Relaxed structures: Cu2ZnSnSe4

Biaxial strain was applied to Cu2ZnSnSe4 in the (100) plane. Positive strain is tensile. The atoms and the rest of the lattice relaxed, so that the only stress is the imposed one.

Cu2ZnSnSe4 (I-42m), -1.5% biaxial strain in the (100) plane, relaxed in PBEsol (VASP):
{"group": "I222", "cell": {"a": 5.58, "b": 5.775, "c": 11.152}, "sites": [["Cu", "4j", 0, 0.5, 0.2505], ["Se", "8k", 0.239, 0.2404, 0.1364], ["Sn", "2c", 0, 0, 0.5], ["Zn", "2a", 0, 0, 0]]}

Cu2ZnSnSe4 (I-42m), -0.75% biaxial strain in the (100) plane, relaxed in PBEsol (VASP):
{"group": "I222", "cell": {"a": 5.623, "b": 5.721, "c": 11.237}, "sites": [["Cu", "4j", 0, 0.5, 0.2503], ["Se", "8k", 0.2394, 0.2401, 0.1362], ["Sn", "2c", 0, 0, 0.5], ["Zn", "2a", 0, 0, 0]]}

Cu2ZnSnSe4 (I-42m), +0.75% biaxial strain in the (100) plane, relaxed in PBEsol (VASP):
{"group": "I222", "cell": {"a": 5.61, "b": 5.708, "c": 11.407}, "sites": [["Cu", "4j", 0, 0.5, 0.2503], ["Se", "8k", 0.2394, 0.2402, 0.8642], ["Sn", "2c", 0, 0, 0.5], ["Zn", "2a", 0, 0, 0]]}

Cu2ZnSnSe4 (I-42m), +1.5% biaxial strain in the (100) plane, relaxed in PBEsol (VASP):
{"group": "I222", "cell": {"a": 5.555, "b": 5.75, "c": 11.491}, "sites": [["Cu", "4j", 0, 0.5, 0.2506], ["Se", "8k", 0.2391, 0.2406, 0.8644], ["Sn", "2c", 0, 0, 0.5], ["Zn", "2a", 0, 0, 0]]}

Cu2ZnSnSe4 (I-42m), +1.5% biaxial strain in the (100) plane, other dimensions held, relaxed in PBEsol (VASP):
{"group": "I222", "cell": {"a": 5.665, "b": 5.75, "c": 11.491}, "sites": [["Cu", "4j", 0, 0.5, 0.2502], ["Se", "8k", 0.24, 0.2406, 0.8643], ["Sn", "2c", 0, 0, 0.5], ["Zn", "2a", 0, 0, 0]]}
